Crystal record: ScTaMgAs (Pmmn)

This crystal was built from ScTaInAs (Pmn21; itself made from ZrSi by substitution) by replacing In by Mg.

Method
Structure relaxed by r2SCAN in the program VASP. Relaxed separately: PBEsol (VASP) and the machine-learned potential PET-OMAD-S.

Computing times, on virtual CPUs of a shared Intel Xeon server
Method | k-points | One run
r2SCAN (VASP) | 11×5×7 | 4.1 min on 4 CPUs
PBEsol (VASP) | 11×5×7 | 2.9 min on 1 CPU
PET-OMAD-S | n/a | under 1 s on 1 CPU
One run is the wall time to compute the 8-atom cell from scratch, at fixed geometry with those k-points, plus any analysis of its bands, orbitals and charges, which differs between methods.

A machine-learned potential finds that this structure, once disturbed, distorts and gains at least 282 meV per atom. The density of states is a broadened average over interpolated bands, and can be 20% or more from the value at the Fermi level itself.

Structure
The crystal is orthorhombic, Pmmn (No. 59, origin choice 1), with a = 3.398 Å, b = 5.417 Å, c = 8.989 Å. Its sites are Sc 2b (1/2, 0, 0.120); As 2a (0, 0, 0.893); Mg 2a (0, 0, 0.416); Ta 2b (0, 1/2, 0.311).

Stability
At 0 K, PET-OMAD-S finds a vibration that is very soft or unstable.

Properties
Property | Method and value
Formation energy (eV/atom) | r2SCAN gives −0.158, PBEsol gives −0.095, PET-OMAD-S gives −0.127
Volume per atom (Å³) | r2SCAN gives 20.68, PBEsol gives 20.17, PET-OMAD-S gives 20.30
Density of states at E_F (states/eV per atom) | r2SCAN gives 0.61, PBEsol gives 0.70

It has no band gap in r2SCAN, and the states at the Fermi level are mainly Ta d and Sc d.